Magnetic moments of Mn2BiAsO6 (Cmc21)

The starting structure is that of Cd2BiAsO6 (Cmc21), with Cd replaced by Mn.

VASP relaxed the atoms and the lattice in PBE+U, with PBE PAW potentials (O, Mn_pv, As, Bi), a 520 eV cutoff, Gaussian smearing of 0.05 eV, U = 3.9 eV on Mn d and 3×3×4 k-points along the computed cell's own vectors. r2SCAN was run once at that geometry, with no U, from the same starting spins. The spins are collinear and spin–orbit coupling is left out, so no moment has an orbital part. An atom's moment is the part within a sphere round it, so the atoms' moments needn't add up to the cell's. In a test, such moments on V to Ni lay typically 0.2 to 0.4 μB from measured ordered moments. In a test, a search of spin orders like the one below ended with antiparallel spins for three in four known antiferromagnets, and with parallel ones for seven in eight ferromagnets.

Computing times, on virtual CPUs of a shared server
Method | k-points | Work | Runs | Total CPU time
PBE+U (VASP) | 3×3×4 | 1 cell of 20 atoms, relaxed | 6 | 76 min
r2SCAN (VASP) | 3×3×4 | 1 cell of 20 atoms, fixed geometry | 1 | 35 min
A total includes any relaxation, mostly from another method's geometry, and further runs for band edges, spin states, other properties or references, whose cells and meshes can differ.

The PBE+U formation energy is against the pure elements, each relaxed by the same method but with no U on Mn. It includes the fitted corrections of Wang et al. (2021) that the Materials Project uses: −0.687 eV for each O and −1.668 eV for each Mn. In a test on known compounds, such values lay typically 0.05 eV per atom from measured enthalpies, and over 0.18 in one case of ten. It doesn't show whether the crystal is stable against other compounds.

The crystal is orthorhombic (Cmc21). Its 20-atom cell in JSON:
{"lattice_angstrom": [[4.2145, -6.1604, 0.0], [4.2145, 6.1604, 0.0], [0.0, 0.0, 5.4797]], "species": ["O", "O", "O", "O", "O", "O", "O", "O", "O", "O", "O", "O", "Mn", "Mn", "Mn", "Mn", "As", "As", "Bi", "Bi"], "fractional": [[0.1586, 0.1675, 0.3701], [0.5993, 0.0662, 0.726], [0.1675, 0.1586, 0.8701], [0.8325, 0.8414, 0.3701], [0.8414, 0.8325, 0.8701], [0.4166, 0.5834, 0.3471], [0.6565, 0.3435, 0.3466], [0.4007, 0.9338, 0.226], [0.0662, 0.5993, 0.226], [0.5834, 0.4166, 0.8471], [0.3435, 0.6565, 0.8466], [0.9338, 0.4007, 0.726], [0.207, 0.3994, 0.6235], [0.6006, 0.793, 0.6235], [0.793, 0.6006, 0.1235], [0.3994, 0.207, 0.1235], [0.6952, 0.3048, 0.651], [0.3048, 0.6952, 0.151], [0.0933, 0.9067, 0.6047], [0.9067, 0.0933, 0.1047]]}

Spin moments in μB, in the same order of atoms:
PBE+U: 0.00 −0.02 0.00 0.00 0.00 0.00 0.00 −0.02 0.02 0.00 0.00 0.02 4.62 −4.62 4.62 −4.62 0.00 0.00 0.00 0.00
r2SCAN: 0.00 −0.02 0.00 0.00 0.00 0.00 0.00 −0.02 0.02 0.00 0.00 0.02 4.53 −4.53 4.53 −4.53 0.00 0.00 0.00 0.00

Property | Method and value
Net spin moment of the 20-atom cell | PBE+U gives 0.00 μB, r2SCAN gives 0.00 μB
Formation energy | PBE+U gives −1.894 eV/atom
Volume | PBE+U gives 14.23 Å³ per atom

In PBE+U the state given has antiparallel spins that cancel, and a gap at the computed k-points. Its spins started with sizes of 5 μB on Mn. The crystal was first relaxed from a start with parallel spins, and two other patterns of signs were then tried at that geometry. The lower lay 13 meV per atom of Mn below the first state, so it was relaxed in its turn and is the one given. The first had parallel spins, with a net moment of 20.00 μB for this cell. An order that wasn't tried may lie lower. The relaxation kept the symmetry of the atoms and their starting spins. Any distortions of under 0.02 Å were then averaged out.